Relaxed structures from a DFT study of P on Mo's site in MoTe2 (P63/mmc)

They can include metastable forms and reference structures, such as a clean host or a free molecule. Learned potentials proposed many of the starting structures, and made any amorphous part.

A periodic cell (Mo17PTe36, charge +1), relaxed in r2SCAN+rVV10 with forces of up to 0.11 eV/Å left:
54
Lattice="10.6266 0 0 5.3133 9.2029 0 0 0 14.1809" pbc="T T T"
Te 5.293 1.007 1.65
Te 1.81 0.901 1.742
Te 7.069 4.102 1.735
Te 10.54 4.196 1.735
Te 5.318 7.129 1.731
Te 12.37 7.156 1.659
Te 3.536 4.09 1.785
Te 8.904 7.189 1.757
Te 8.925 1.056 2.147
Mo 3.61 1.958 3.548
P 11.676 2.657 3.546
Mo 5.355 5.129 3.549
Mo 8.828 5.159 3.548
Mo 12.347 5.211 3.547
Mo 7.108 8.126 3.546
Mo 10.69 8.226 3.549
Mo 6.856 2.099 3.552
Mo 14.111 7.948 3.553
Te 8.915 1.052 4.971
Te 3.535 4.091 5.31
Te 8.903 7.188 5.338
Te 1.808 0.898 5.35
Te 5.288 1.006 5.449
Te 7.07 4.104 5.364
Te 10.539 4.186 5.356
Te 5.321 7.128 5.366
Te 12.367 7.153 5.441
Te 3.531 2.043 8.838
Te 7.083 2.037 8.836
Te 10.611 2.036 8.837
Te 5.305 5.106 8.84
Te 8.848 5.107 8.84
Te 12.389 5.104 8.837
Te 7.075 8.177 8.84
Te 10.622 8.179 8.846
Te 14.162 8.181 8.834
Mo 1.765 1.026 10.63
Mo 5.312 1.031 10.631
Mo 8.851 1.021 10.631
Mo 3.537 4.089 10.631
Mo 7.083 4.086 10.631
Mo 10.624 4.087 10.631
Mo 5.308 7.161 10.63
Mo 8.853 7.159 10.63
Mo 12.402 7.156 10.63
Te 3.53 2.042 12.424
Te 7.082 2.038 12.427
Te 10.612 2.037 12.424
Te 5.305 5.107 12.421
Te 8.847 5.106 12.421
Te 12.39 5.104 12.423
Te 7.075 8.177 12.421
Te 10.623 8.177 12.416
Te 14.162 8.181 12.425

A periodic cell (Mo17PTe36, charge +1, net moment 2 μB), relaxed in r2SCAN+rVV10:
54
Lattice="10.6266 0 0 5.3133 9.2029 0 0 0 14.1809" pbc="T T T"
Te 1.878 0.895 1.658
Te 5.337 1.02 1.71
Te 3.562 4.104 1.712
Te 10.567 4.255 1.656
Te 8.906 7.193 1.668
Te 12.404 7.188 1.721
Te 7.087 4.061 1.757
Te 5.291 7.165 1.755
Te 9.035 1.122 2.229
P 11.552 2.584 3.422
Mo 3.586 2.045 3.522
Mo 5.334 5.118 3.541
Mo 12.412 5.144 3.522
Mo 8.809 5.22 3.52
Mo 7.148 8.082 3.518
Mo 6.94 2.048 3.61
Mo 14.111 8.046 3.614
Mo 10.623 8.189 3.551
Te 1.758 0.927 5.284
Te 3.544 4.093 5.339
Te 10.533 4.127 5.287
Te 8.734 0.945 5.375
Te 5.239 1.01 5.419
Te 7.085 4.107 5.351
Te 5.333 7.138 5.354
Te 12.345 7.104 5.41
Te 8.878 7.176 5.387
Te 3.529 2.043 8.835
Te 7.082 2.041 8.83
Te 10.622 2.042 8.833
Te 5.308 5.109 8.837
Te 8.855 5.108 8.84
Te 12.389 5.103 8.835
Te 7.078 8.181 8.841
Te 10.62 8.178 8.842
Te 14.165 8.179 8.829
Mo 1.766 1.027 10.633
Mo 5.313 1.03 10.625
Mo 8.854 1.022 10.621
Mo 3.54 4.09 10.626
Mo 7.085 4.086 10.627
Mo 10.626 4.086 10.633
Mo 5.309 7.161 10.628
Mo 8.853 7.159 10.631
Mo 12.403 7.158 10.625
Te 3.538 2.045 12.42
Te 7.086 2.037 12.424
Te 10.612 2.037 12.428
Te 5.31 5.109 12.419
Te 8.847 5.106 12.419
Te 12.397 5.11 12.419
Te 7.075 8.178 12.42
Te 10.627 8.181 12.413
Te 14.163 8.185 12.424

A periodic cell (Mo17PTe36, charge -1), relaxed in r2SCAN+rVV10:
54
Lattice="10.6266 0 0 5.3133 9.2029 0 0 0 14.1809" pbc="T T T"
Te 1.857 0.881 1.627
Te 10.537 4.247 1.625
Te 5.337 1.012 1.723
Te 3.512 4.074 1.716
Te 8.874 7.179 1.697
Te 12.396 7.19 1.738
Te 7.059 4.043 1.766
Te 5.256 7.154 1.763
Te 9.068 1.146 2.268
P 11.477 2.542 3.374
Mo 3.55 2.004 3.51
Mo 5.282 5.09 3.533
Mo 12.352 5.125 3.509
Mo 8.806 5.18 3.504
Mo 7.108 8.101 3.504
Mo 10.606 8.183 3.55
Mo 6.956 2.03 3.613
Mo 14.104 8.076 3.619
Te 1.701 0.918 5.257
Te 3.495 4.067 5.32
Te 7.06 4.097 5.329
Te 10.491 4.082 5.265
Te 5.308 7.122 5.334
Te 8.85 7.161 5.342
Te 5.237 1.002 5.406
Te 12.334 7.101 5.391
Te 8.645 0.897 5.545
Te 3.519 2.037 8.845
Te 7.064 2.043 8.841
Te 10.613 2.037 8.845
Te 5.299 5.103 8.85
Te 12.377 5.097 8.845
Te 14.157 8.164 8.836
Te 8.841 5.104 8.852
Te 7.069 8.171 8.852
Te 10.605 8.172 8.851
Mo 1.759 1.016 10.647
Mo 5.3 1.025 10.641
Mo 8.837 1.013 10.626
Mo 3.528 4.083 10.639
Mo 7.072 4.079 10.648
Mo 10.614 4.084 10.648
Mo 5.297 7.152 10.648
Mo 8.841 7.151 10.65
Mo 12.391 7.152 10.637
Te 3.527 2.039 12.435
Te 7.078 2.027 12.441
Te 10.599 2.029 12.435
Te 5.297 5.102 12.439
Te 8.836 5.099 12.438
Te 12.386 5.106 12.433
Te 7.064 8.17 12.44
Te 10.618 8.174 12.431
Te 14.15 8.182 12.439

A periodic cell (Mo17PTe36, charge -1, net moment 2 μB), relaxed in r2SCAN+rVV10:
54
Lattice="10.6266 0 0 5.3133 9.2029 0 0 0 14.1809" pbc="T T T"
Te 1.795 0.904 1.71
Te 5.268 1.002 1.699
Te 10.534 4.186 1.704
Te 12.351 7.137 1.711
Te 8.866 7.176 1.737
Te 3.509 4.076 1.767
Te 7.064 4.074 1.771
Te 5.29 7.136 1.765
Te 8.832 1.003 1.91
Mo 3.545 1.984 3.551
Mo 6.934 2.023 3.551
P 11.49 2.558 3.553
Mo 5.295 5.097 3.552
Mo 12.336 5.14 3.552
Mo 8.815 5.176 3.551
Mo 7.106 8.109 3.554
Mo 14.091 8.053 3.55
Mo 10.627 8.195 3.552
Te 8.834 1.004 5.189
Te 3.508 4.075 5.337
Te 7.064 4.073 5.331
Te 5.287 7.135 5.338
Te 1.8 0.903 5.395
Te 5.268 1.002 5.403
Te 10.533 4.183 5.4
Te 12.354 7.139 5.392
Te 8.869 7.172 5.368
Te 3.524 2.038 8.845
Te 7.072 2.031 8.839
Te 10.607 2.034 8.844
Te 5.297 5.103 8.845
Te 8.837 5.102 8.846
Te 12.381 5.1 8.844
Te 7.065 8.169 8.845
Te 14.154 8.176 8.836
Te 10.61 8.174 8.851
Mo 1.758 1.015 10.639
Mo 5.301 1.024 10.642
Mo 8.839 1.014 10.639
Mo 3.527 4.083 10.639
Mo 7.073 4.077 10.639
Mo 10.612 4.085 10.64
Mo 8.839 7.15 10.639
Mo 5.296 7.155 10.64
Mo 12.392 7.15 10.636
Te 3.521 2.037 12.435
Te 7.073 2.031 12.443
Te 10.607 2.034 12.435
Te 5.298 5.102 12.434
Te 8.835 5.101 12.434
Te 12.383 5.102 12.433
Te 7.066 8.17 12.434
Te 10.613 8.169 12.427
Te 14.152 8.175 12.439

A periodic cell (Mo17PTe36, charge -3), relaxed in r2SCAN+rVV10 with forces of up to 0.11 eV/Å left:
54
Lattice="10.6266 0 0 5.3133 9.2029 0 0 0 14.1809" pbc="T T T"
Te 1.933 1.013 1.679
Te 5.36 1.002 1.663
Te 8.75 1.014 1.696
Te 12.386 7.186 1.693
Te 3.472 4.074 1.826
Te 7.058 4.116 1.757
Te 10.604 4.105 1.765
Te 8.884 7.149 1.772
Te 5.313 7.175 1.763
P 10.681 0.984 3.535
Mo 3.7 1.933 3.549
Mo 6.976 2.055 3.54
Mo 5.288 5.133 3.544
Mo 8.824 5.119 3.545
Mo 12.307 5.238 3.543
Mo 7.131 8.208 3.543
Mo 10.678 8.222 3.544
Mo 14.097 8.161 3.548
Te 3.473 4.076 5.265
Te 7.058 4.114 5.327
Te 10.602 4.095 5.32
Te 8.883 7.149 5.315
Te 5.314 7.175 5.332
Te 1.925 1.013 5.4
Te 5.369 0.997 5.426
Te 8.76 1.022 5.386
Te 12.385 7.181 5.396
Te 3.544 2.05 8.839
Te 7.081 2.05 8.846
Te 10.626 2.057 8.844
Te 5.304 5.122 8.829
Te 8.855 5.114 8.823
Te 12.387 5.113 8.833
Te 7.083 8.179 8.839
Te 10.623 8.188 8.845
Te 14.169 8.191 8.83
Mo 1.78 1.032 10.635
Mo 5.31 1.037 10.646
Mo 8.862 1.027 10.636
Mo 3.546 4.098 10.638
Mo 7.08 4.112 10.632
Mo 10.618 4.109 10.643
Mo 5.309 7.162 10.634
Mo 8.855 7.15 10.639
Mo 12.408 7.165 10.633
Te 3.536 2.05 12.443
Te 7.09 2.054 12.435
Te 10.627 2.051 12.434
Te 5.309 5.12 12.443
Te 12.39 5.117 12.44
Te 7.079 8.179 12.432
Te 10.624 8.176 12.431
Te 14.169 8.185 12.436
Te 8.843 5.111 12.453

A periodic cell (Mo17PTe36, charge -2, net moment 1 μB), relaxed in r2SCAN+rVV10 with forces of up to 0.13 eV/Å left:
54
Lattice="10.6266 0 0 5.3133 9.2029 0 0 0 14.1809" pbc="T T T"
Te 1.843 0.889 1.633
Te 10.54 4.237 1.622
Te 5.328 1.01 1.721
Te 3.513 4.072 1.741
Te 8.868 7.181 1.711
Te 12.392 7.181 1.737
Te 7.066 4.048 1.774
Te 5.264 7.153 1.771
Te 8.994 1.103 2.128
P 11.458 2.54 3.413
Mo 3.548 1.982 3.517
Mo 5.29 5.092 3.542
Mo 12.336 5.131 3.515
Mo 8.812 5.184 3.519
Mo 7.105 8.104 3.524
Mo 6.963 2.017 3.602
Mo 14.097 8.088 3.606
Mo 10.621 8.188 3.55
Te 1.721 0.93 5.308
Te 3.493 4.061 5.31
Te 7.069 4.088 5.326
Te 10.514 4.112 5.323
Te 5.301 7.13 5.335
Te 8.856 7.166 5.349
Te 5.248 0.998 5.4
Te 12.341 7.109 5.385
Te 8.667 0.911 5.522
Te 3.52 2.034 8.839
Te 7.067 2.039 8.833
Te 10.611 2.036 8.848
Te 8.84 5.104 8.842
Te 12.38 5.098 8.84
Te 7.066 8.171 8.844
Te 10.606 8.173 8.849
Te 14.156 8.169 8.827
Te 5.301 5.105 8.855
Mo 1.764 1.01 10.643
Mo 5.3 1.028 10.64
Mo 8.831 1.005 10.628
Mo 3.525 4.075 10.637
Mo 7.081 4.078 10.648
Mo 10.612 4.093 10.643
Mo 8.835 7.147 10.642
Mo 5.296 7.165 10.649
Mo 12.396 7.151 10.633
Te 3.525 2.036 12.439
Te 7.078 2.027 12.445
Te 10.601 2.031 12.431
Te 5.296 5.103 12.434
Te 8.839 5.104 12.44
Te 12.388 5.104 12.433
Te 7.069 8.171 12.442
Te 10.616 8.171 12.424
Te 14.147 8.182 12.445

A periodic cell (Mo17PTe36, net moment 1 μB), relaxed in r2SCAN+rVV10:
54
Lattice="10.6266 0 0 5.3133 9.2029 0 0 0 14.1809" pbc="T T T"
Te 1.893 0.895 1.637
Te 10.58 4.262 1.635
Te 5.361 1.026 1.721
Te 3.555 4.097 1.718
Te 8.915 7.195 1.696
Te 12.424 7.201 1.732
Te 7.093 4.062 1.77
Te 5.298 7.162 1.764
Te 9.077 1.141 2.258
P 11.53 2.566 3.392
Mo 3.583 2.027 3.518
Mo 5.325 5.108 3.542
Mo 12.397 5.145 3.516
Mo 8.84 5.199 3.516
Mo 7.144 8.109 3.515
Mo 6.969 2.048 3.623
Mo 14.133 8.065 3.624
Mo 10.643 8.199 3.554
Te 1.751 0.931 5.279
Te 3.535 4.086 5.327
Te 7.094 4.117 5.346
Te 10.54 4.116 5.284
Te 8.732 0.94 5.416
Te 5.241 1.015 5.42
Te 5.347 7.132 5.35
Te 12.355 7.101 5.408
Te 8.886 7.177 5.359
Te 3.536 2.047 8.832
Te 7.086 2.047 8.826
Te 10.631 2.048 8.83
Te 5.315 5.113 8.833
Te 8.86 5.114 8.836
Te 12.395 5.107 8.833
Te 7.086 8.184 8.836
Te 10.625 8.183 8.838
Te 14.172 8.181 8.824
Mo 1.774 1.029 10.631
Mo 5.319 1.034 10.625
Mo 8.86 1.026 10.616
Mo 3.547 4.094 10.625
Mo 7.09 4.09 10.626
Mo 10.631 4.092 10.632
Mo 5.316 7.164 10.626
Mo 8.86 7.163 10.63
Mo 12.408 7.164 10.622
Te 3.545 2.049 12.419
Te 7.094 2.041 12.422
Te 10.618 2.041 12.424
Te 5.316 5.113 12.42
Te 8.852 5.111 12.419
Te 12.404 5.116 12.417
Te 7.082 8.18 12.42
Te 10.634 8.184 12.415
Te 14.17 8.19 12.421

A periodic cell (Mo17PTe36, net moment 3 μB), relaxed in r2SCAN+rVV10 with forces of up to 0.11 eV/Å left:
54
Lattice="10.6266 0 0 5.3133 9.2029 0 0 0 14.1809" pbc="T T T"
Te 1.842 0.907 1.733
Te 5.3 1.011 1.701
Te 10.567 4.218 1.73
Te 8.902 7.191 1.692
Te 12.382 7.155 1.712
Te 3.559 4.098 1.759
Te 7.098 4.083 1.77
Te 5.322 7.152 1.764
Te 8.866 1.016 1.914
Mo 3.597 2.029 3.555
Mo 6.959 2.034 3.555
P 11.55 2.586 3.555
Mo 5.337 5.117 3.555
Mo 8.812 5.236 3.554
Mo 12.41 5.158 3.556
Mo 7.16 8.071 3.554
Mo 14.117 8.059 3.556
Mo 10.636 8.192 3.555
Te 8.864 1.015 5.202
Te 7.099 4.083 5.339
Te 5.322 7.152 5.347
Te 1.844 0.906 5.375
Te 5.301 1.009 5.408
Te 3.559 4.097 5.352
Te 10.564 4.215 5.378
Te 8.903 7.188 5.415
Te 12.382 7.154 5.4
Te 3.541 2.048 8.83
Te 7.089 2.041 8.826
Te 10.623 2.044 8.829
Te 5.314 5.113 8.831
Te 8.856 5.111 8.832
Te 12.398 5.109 8.829
Te 7.081 8.182 8.832
Te 10.629 8.185 8.837
Te 14.17 8.187 8.822
Mo 1.776 1.03 10.623
Mo 5.32 1.036 10.626
Mo 8.859 1.026 10.624
Mo 3.547 4.094 10.623
Mo 7.091 4.089 10.622
Mo 10.633 4.095 10.624
Mo 5.314 7.166 10.624
Mo 8.859 7.162 10.623
Mo 12.411 7.162 10.622
Te 3.539 2.047 12.419
Te 7.09 2.042 12.424
Te 10.623 2.043 12.418
Te 5.315 5.112 12.415
Te 8.854 5.11 12.415
Te 12.399 5.111 12.416
Te 7.082 8.182 12.415
Te 10.63 8.181 12.41
Te 14.168 8.185 12.422

A periodic cell (Mo17PTe36, charge -2, net moment 1 μB), relaxed in r2SCAN+rVV10 with forces of up to 0.22 eV/Å left:
54
Lattice="10.6266 0 0 5.3133 9.2029 0 0 0 14.1809" pbc="T T T"
Te 8.695 0.897 1.635
Te 5.251 0.968 1.718
Te 12.339 7.095 1.729
Te 1.728 0.885 1.774
Te 3.485 4.031 1.802
Te 7.055 4.04 1.792
Te 10.512 4.096 1.777
Te 5.283 7.1 1.783
Te 8.847 7.139 1.766
Mo 6.963 1.97 3.53
Mo 14.087 8.058 3.527
Mo 3.533 1.936 3.588
Mo 5.279 5.061 3.572
Mo 8.806 5.141 3.582
Mo 12.318 5.112 3.59
Mo 7.091 8.079 3.585
Mo 10.614 8.159 3.566
P 11.506 2.523 3.663
Te 8.931 1.029 5.093
Te 7.055 4.014 5.337
Te 5.256 7.115 5.345
Te 5.306 0.975 5.398
Te 3.498 4.037 5.364
Te 8.858 7.138 5.394
Te 12.376 7.141 5.386
Te 1.816 0.857 5.462
Te 10.527 4.183 5.465
Te 14.154 8.178 8.85
Te 3.53 2.035 8.86
Te 7.078 2.022 8.852
Te 10.607 2.03 8.867
Te 5.301 5.099 8.862
Te 8.842 5.101 8.855
Te 12.385 5.099 8.858
Te 7.07 8.168 8.856
Te 10.616 8.171 8.871
Mo 7.083 4.069 10.649
Mo 1.767 1.007 10.655
Mo 5.305 1.024 10.662
Mo 8.832 1.005 10.667
Mo 3.524 4.077 10.658
Mo 10.613 4.092 10.657
Mo 8.835 7.144 10.655
Mo 12.399 7.143 10.656
Mo 5.3 7.159 10.651
Te 10.612 2.032 12.45
Te 5.303 5.1 12.442
Te 10.612 8.162 12.445
Te 3.522 2.031 12.458
Te 7.071 2.032 12.47
Te 8.837 5.098 12.456
Te 12.384 5.095 12.459
Te 7.07 8.168 12.457
Te 14.156 8.164 12.466

A periodic cell (Mo17PTe36, charge -2, net moment 1 μB), relaxed in r2SCAN+rVV10:
54
Lattice="10.6266 0 0 5.3133 9.2029 0 0 0 14.1809" pbc="T T T"
Te 8.802 0.962 1.645
Te 10.717 4.28 1.62
Te 12.414 7.249 1.642
Te 5.333 1.042 1.652
Te 7.105 4.12 1.704
Te 5.357 7.157 1.734
Te 3.516 4.056 1.796
Te 8.878 7.218 1.754
Te 1.729 1.06 1.876
P 9.768 2.632 3.443
Mo 3.65 1.929 3.542
Mo 7.04 2.036 3.495
Mo 5.34 5.11 3.517
Mo 8.924 5.137 3.498
Mo 12.389 5.309 3.503
Mo 14.152 8.115 3.507
Mo 7.103 8.164 3.55
Mo 10.703 8.261 3.518
Te 3.514 4.072 5.245
Te 8.877 0.982 5.293
Te 7.121 4.111 5.301
Te 10.735 4.193 5.328
Te 5.335 7.145 5.316
Te 8.909 7.176 5.291
Te 1.866 0.981 5.393
Te 5.381 1.034 5.389
Te 12.421 7.236 5.373
Te 3.55 2.039 8.798
Te 7.097 2.041 8.81
Te 10.638 2.042 8.811
Te 5.317 5.104 8.806
Te 8.864 5.106 8.807
Te 12.408 5.109 8.808
Te 7.089 8.17 8.793
Te 10.633 8.18 8.817
Te 14.183 8.181 8.809
Mo 1.791 1.01 10.597
Mo 5.321 1.031 10.609
Mo 8.869 1.022 10.608
Mo 3.552 4.082 10.608
Mo 7.095 4.09 10.605
Mo 10.64 4.096 10.609
Mo 5.33 7.154 10.608
Mo 8.856 7.156 10.603
Mo 12.415 7.157 10.606
Te 3.54 2.034 12.414
Te 7.096 2.043 12.405
Te 10.644 2.038 12.401
Te 5.319 5.104 12.406
Te 8.86 5.111 12.403
Te 12.41 5.11 12.403
Te 7.093 8.18 12.413
Te 10.631 8.175 12.396
Te 14.182 8.178 12.402

A periodic cell (Mo17PTe36, charge -3), relaxed in r2SCAN+rVV10:
54
Lattice="10.6266 0 0 5.3133 9.2029 0 0 0 14.1809" pbc="T T T"
Te 1.846 0.94 1.678
Te 5.357 1.028 1.697
Te 3.567 4.094 1.742
Te 10.589 4.213 1.659
Te 8.901 7.208 1.711
Te 12.432 7.188 1.722
Te 8.873 1.024 1.768
Te 7.131 4.083 1.775
Te 5.33 7.162 1.753
Mo 3.606 2.004 3.524
Mo 7.036 2.018 3.536
P 11.491 2.566 3.491
Mo 5.338 5.114 3.532
Mo 8.878 5.223 3.526
Mo 12.391 5.15 3.522
Mo 7.14 8.127 3.532
Mo 14.173 8.129 3.539
Mo 10.664 8.218 3.53
Te 1.817 0.957 5.347
Te 3.559 4.091 5.318
Te 7.133 4.088 5.29
Te 5.332 7.162 5.313
Te 8.905 7.198 5.347
Te 12.422 7.168 5.339
Te 5.34 1.026 5.366
Te 8.831 0.994 5.383
Te 10.59 4.181 5.374
Te 3.537 2.031 8.818
Te 7.082 2.033 8.811
Te 10.618 2.034 8.827
Te 5.31 5.104 8.828
Te 8.851 5.101 8.809
Te 12.393 5.094 8.815
Te 7.07 8.169 8.814
Te 10.622 8.173 8.829
Te 14.164 8.171 8.798
Mo 1.774 1.007 10.616
Mo 5.314 1.028 10.625
Mo 8.842 1 10.613
Mo 3.536 4.072 10.617
Mo 7.094 4.076 10.618
Mo 10.618 4.095 10.62
Mo 8.84 7.142 10.61
Mo 12.411 7.146 10.61
Mo 5.299 7.167 10.624
Te 3.533 2.034 12.418
Te 7.09 2.029 12.43
Te 10.615 2.033 12.412
Te 5.309 5.103 12.414
Te 8.848 5.107 12.418
Te 12.396 5.101 12.415
Te 7.08 8.17 12.416
Te 10.621 8.164 12.405
Te 14.157 8.176 12.429

A periodic cell (Mo37PTe76, charge +1, net moment 2 μB), relaxed in r2SCAN+rVV10:
114
Lattice="-12.3977 -9.2029 0 -14.1688 6.1353 0 -7.0844 0 -14.1809" pbc="T T T"
Te -17.541 -8.325 -12.514
Te -15.889 -5.088 -12.5
Te -19.54 -4.939 -12.502
Te -28.279 -2.043 -12.458
Te -17.69 -2.027 -12.459
Te -10.649 -2.028 -12.457
Te -21.268 -1.943 -12.463
Te -17.628 4.039 -12.49
Te -26.539 -5.118 -12.413
Te -23.026 -5.123 -12.412
Te -24.774 -2.027 -12.439
Te -14.147 -2.034 -12.412
Te -26.543 1.032 -12.438
Te -19.469 1.042 -12.428
Te -15.922 1.006 -12.441
Te -12.398 1.013 -12.438
Te -23.032 1.072 -12.433
Te -21.274 4.115 -12.4
Te -8.696 1.116 -11.963
P -18.511 -6.636 -10.772
Mo -15.859 -7.119 -10.671
Mo -17.651 -4.073 -10.671
Mo -21.29 -3.958 -10.656
Mo -19.362 4.994 -10.654
Mo -28.336 -4.085 -10.641
Mo -24.774 -4.058 -10.63
Mo -14.155 -4.103 -10.642
Mo -8.957 -1.143 -10.565
Mo -26.543 -1.014 -10.637
Mo -23.031 -0.963 -10.635
Mo -19.465 -1.021 -10.644
Mo -15.946 -1.026 -10.633
Mo -12.367 -1.01 -10.607
Mo -17.675 2.049 -10.638
Mo -14.172 2.016 -10.624
Mo -24.808 2.083 -10.624
Mo -21.249 2.054 -10.628
Mo -10.772 2.067 -10.562
Te -17.659 -8.284 -8.91
Te -19.568 -5.078 -8.935
Te -14.154 4.098 -8.85
Te -23.025 -5.066 -8.823
Te -15.919 -5.105 -8.824
Te -12.394 -5.115 -8.831
Te -17.708 -2.066 -8.836
Te -14.173 -2.055 -8.841
Te -28.319 -2.034 -8.838
Te -24.781 -2.018 -8.828
Te -21.257 -1.965 -8.828
Te -19.461 1.026 -8.846
Te -15.943 1.004 -8.823
Te -12.467 1.005 -8.755
Te -8.983 0.959 -8.812
Te -23.027 1.06 -8.826
Te -21.227 4.092 -8.835
Te -17.642 4.054 -8.8
Te -10.69 -2.082 -8.739
Te -19.478 -7.159 -5.342
Te -15.941 -7.157 -5.342
Te -12.396 -7.156 -5.342
Te -24.798 -4.088 -5.34
Te -21.247 -4.089 -5.348
Te -17.71 -4.096 -5.342
Te -14.17 -4.091 -5.335
Te -10.628 -4.094 -5.34
Te -23.025 -1.022 -5.344
Te -19.478 -1.022 -5.346
Te -15.939 -1.024 -5.342
Te -12.402 -1.025 -5.339
Te -8.853 -1.02 -5.347
Te -5.308 -1.018 -5.342
Te -21.251 2.044 -5.348
Te -17.709 2.047 -5.342
Te -10.623 2.044 -5.347
Te -14.173 2.051 -5.34
Te -15.937 5.114 -5.342
Mo -23.021 -5.112 -3.551
Mo -21.25 -2.044 -3.551
Mo -7.081 -2.045 -3.552
Mo -14.168 -8.178 -3.548
Mo -19.481 -5.115 -3.546
Mo -15.941 -5.118 -3.54
Mo -12.397 -5.114 -3.54
Mo -8.851 -5.111 -3.549
Mo -24.795 -2.043 -3.544
Mo -17.71 -2.048 -3.547
Mo -14.171 -2.045 -3.54
Mo -10.625 -2.045 -3.55
Mo -19.479 1.023 -3.549
Mo -15.94 1.023 -3.545
Mo -12.398 1.025 -3.55
Mo -8.853 1.022 -3.549
Mo -5.31 1.025 -3.542
Mo -17.707 4.093 -3.544
Mo -14.172 4.094 -3.541
Te -24.792 -4.091 -1.751
Te -21.252 -4.089 -1.753
Te -10.621 -4.089 -1.752
Te -7.08 -4.088 -1.754
Te -23.02 -1.019 -1.754
Te -19.481 -1.022 -1.753
Te -12.395 -1.02 -1.751
Te -8.852 -1.024 -1.754
Te -5.314 -1.023 -1.751
Te -10.626 2.044 -1.755
Te -15.933 -7.162 -1.741
Te -12.399 -7.161 -1.745
Te -17.712 -4.092 -1.747
Te -14.169 -4.091 -1.745
Te -15.944 -1.021 -1.747
Te -17.711 2.046 -1.75
Te -14.169 2.045 -1.748
Te -7.084 2.045 -1.747
Te -15.941 5.123 -1.742

A periodic cell (Mo37PTe76, charge -1), relaxed in r2SCAN+rVV10:
114
Lattice="-12.3977 -9.2029 0 -14.1688 6.1353 0 -7.0844 0 -14.1809" pbc="T T T"
Te -17.574 -8.344 -12.557
Te -19.558 -4.914 -12.557
Te -15.933 -5.113 -12.496
Te -28.304 -2.067 -12.476
Te -17.71 -2.018 -12.472
Te -21.292 -1.948 -12.482
Te -26.578 1.014 -12.45
Te -15.927 0.988 -12.456
Te -17.644 4.016 -12.485
Te -23.033 -5.158 -12.42
Te -26.551 -5.14 -12.433
Te -14.172 -2.054 -12.433
Te -24.797 -2.045 -12.441
Te -10.65 -2.032 -12.426
Te -19.487 1.039 -12.442
Te -12.398 1.002 -12.426
Te -23.056 1.062 -12.439
Te -21.298 4.11 -12.42
Te -8.639 1.149 -11.929
P -18.586 -6.641 -10.825
Mo -15.901 -7.177 -10.696
Mo -28.335 -4.104 -10.657
Mo -17.709 -4.058 -10.695
Mo -14.189 -4.113 -10.658
Mo -21.314 -3.962 -10.684
Mo -26.58 -1.032 -10.65
Mo -19.491 -1.019 -10.661
Mo -17.68 2.011 -10.652
Mo -19.402 4.997 -10.684
Mo -24.793 -4.088 -10.644
Mo -8.921 -1.108 -10.568
Mo -23.046 -0.976 -10.648
Mo -15.955 -1.04 -10.645
Mo -12.417 -1.032 -10.615
Mo -24.844 2.048 -10.637
Mo -14.19 2.007 -10.637
Mo -10.734 2.033 -10.568
Mo -21.264 2.052 -10.645
Te -17.751 -8.289 -8.958
Te -19.6 -5.096 -8.957
Te -15.972 -5.137 -8.869
Te -28.359 -2.058 -8.854
Te -17.736 -2.07 -8.856
Te -24.806 -2.038 -8.853
Te -19.482 1.021 -8.862
Te -14.164 4.079 -8.858
Te -23.025 -5.091 -8.85
Te -12.432 -5.132 -8.847
Te -14.2 -2.078 -8.846
Te -10.688 -2.079 -8.787
Te -21.276 -1.981 -8.846
Te -15.948 0.988 -8.833
Te -12.458 0.993 -8.786
Te -23.048 1.052 -8.845
Te -17.667 4.042 -8.843
Te -21.235 4.083 -8.848
Te -9.038 0.92 -8.649
Te -19.477 -7.159 -5.351
Te -15.943 -7.157 -5.353
Te -12.395 -7.157 -5.351
Te -21.249 -4.09 -5.353
Te -17.711 -4.096 -5.351
Te -10.627 -4.092 -5.351
Te -23.023 -1.023 -5.352
Te -19.477 -1.022 -5.353
Te -12.399 -1.023 -5.35
Te -8.848 -1.029 -5.356
Te -21.248 2.046 -5.356
Te -10.627 2.052 -5.355
Te -24.795 -4.09 -5.348
Te -14.171 -4.089 -5.345
Te -15.938 -1.022 -5.35
Te -5.307 -1.018 -5.349
Te -17.708 2.049 -5.349
Te -14.17 2.052 -5.346
Te -15.938 5.115 -5.35
Mo -14.168 -8.176 -3.557
Mo -19.48 -5.113 -3.551
Mo -12.396 -5.112 -3.551
Mo -8.849 -5.111 -3.558
Mo -24.794 -2.044 -3.551
Mo -21.248 -2.044 -3.556
Mo -17.708 -2.048 -3.554
Mo -10.622 -2.045 -3.557
Mo -7.077 -2.047 -3.551
Mo -19.478 1.024 -3.555
Mo -15.94 1.024 -3.551
Mo -12.397 1.026 -3.555
Mo -8.855 1.02 -3.562
Mo -23.021 -5.109 -3.549
Mo -15.941 -5.118 -3.549
Mo -14.169 -2.043 -3.549
Mo -5.307 1.024 -3.547
Mo -17.706 4.095 -3.549
Mo -14.171 4.096 -3.547
Te -12.398 -7.158 -1.754
Te -24.793 -4.089 -1.753
Te -21.249 -4.087 -1.755
Te -17.71 -4.092 -1.753
Te -14.169 -4.089 -1.754
Te -10.619 -4.089 -1.761
Te -7.079 -4.091 -1.757
Te -23.019 -1.018 -1.762
Te -19.478 -1.022 -1.759
Te -15.942 -1.02 -1.755
Te -12.393 -1.02 -1.758
Te -8.851 -1.022 -1.76
Te -5.31 -1.021 -1.752
Te -17.709 2.048 -1.754
Te -14.167 2.047 -1.754
Te -10.622 2.042 -1.76
Te -7.086 2.043 -1.757
Te -15.932 -7.161 -1.746
Te -15.939 5.126 -1.747
